Orthorhombic Ca7MgC16 from first principles

Ca7MgC16 was derived from MgC2 (P42/mnm) by replacing 87.5% of the Mg by Ca in an ordered pattern.

How was it computed?
Structure relaxed by HSE06 in the program VASP. Relaxed separately: r2SCAN (VASP) and the machine-learned potential PET-OMAD-S.

Computing times, on virtual CPUs of a shared Intel Xeon server
Method | k-points | One run
HSE06 (VASP) | 2×2×2 | 7.6 min on 8 CPUs
r2SCAN (VASP) | 4×4×4 | 3.3 min on 8 CPUs
mTASK (VASP) | 4×4×4 | 50 min on 2 CPUs
r2SCAN0 (VASP) | 2×2×2 | 5.5 min on 8 CPUs
PET-OMAD-S | n/a | under 1 s on 1 CPU
One run is the wall time to compute the 24-atom cell from scratch, at fixed geometry with those k-points, plus any analysis of its bands, orbitals and charges, which differs between methods. Semilocal runs correct the energies, forces and stresses of HSE06 (VASP) for a coarse k-mesh, and a single run's time leaves them out.

A machine-learned potential finds that this structure, once disturbed, distorts and gains at least 30 meV per atom. The formation energy's elemental references include diamond-cubic C. The HSE06 k-mesh is coarse, which can put its gap about 0.05 eV off.

Where are the atoms?
Orthorhombic, Fmmm (No. 69), with a = 10.602 Å, b = 12.106 Å, c = 12.530 Å
C 16j (1/4, 1/4, 0.2002), 16n (0.2381, 0, 0.0498), 16m (0, 0.0513, 0.2717), 8h (0, 0.2839, 0), 8h (0, 0.1807, 0)
Ca 8e (1/4, 1/4, 0), 8d (1/4, 0, 1/4), 8c (0, 1/4, 1/4), 4b (0, 0, 1/2)
Mg 4a (0, 0, 0)

What does the calculation predict?
Property | Method and value
Band gap (eV) | HSE06 gives 3.24, r2SCAN gives 2.24
Formation energy (eV/atom) | HSE06 gives 0.043, r2SCAN gives −0.112, PET-OMAD-S gives 0.173
Volume per atom (Å³) | HSE06 gives 16.75, r2SCAN gives 16.72, PET-OMAD-S gives 16.31
Harmonic-mean electron mass (m_e) | r2SCAN gives 0.496

In HSE06 the gap is indirect; the valence edge is mainly C p; the conduction edge is mainly Ca d and C p. r2SCAN0 typically makes a semiconductor's gap 0.7 eV too wide. The hybrid r2SCAN0 in the program VASP disagrees on the band gap, giving 4.17 eV. GLLB-SC in the program GPAW has no result, as it didn't converge within the allowed steps.

What is known of its stability?
At 0 K, PET-OMAD-S finds it unstable, with imaginary vibration at the zone centre (down to 103i cm⁻¹). In HSE06 it is unstable against its elements.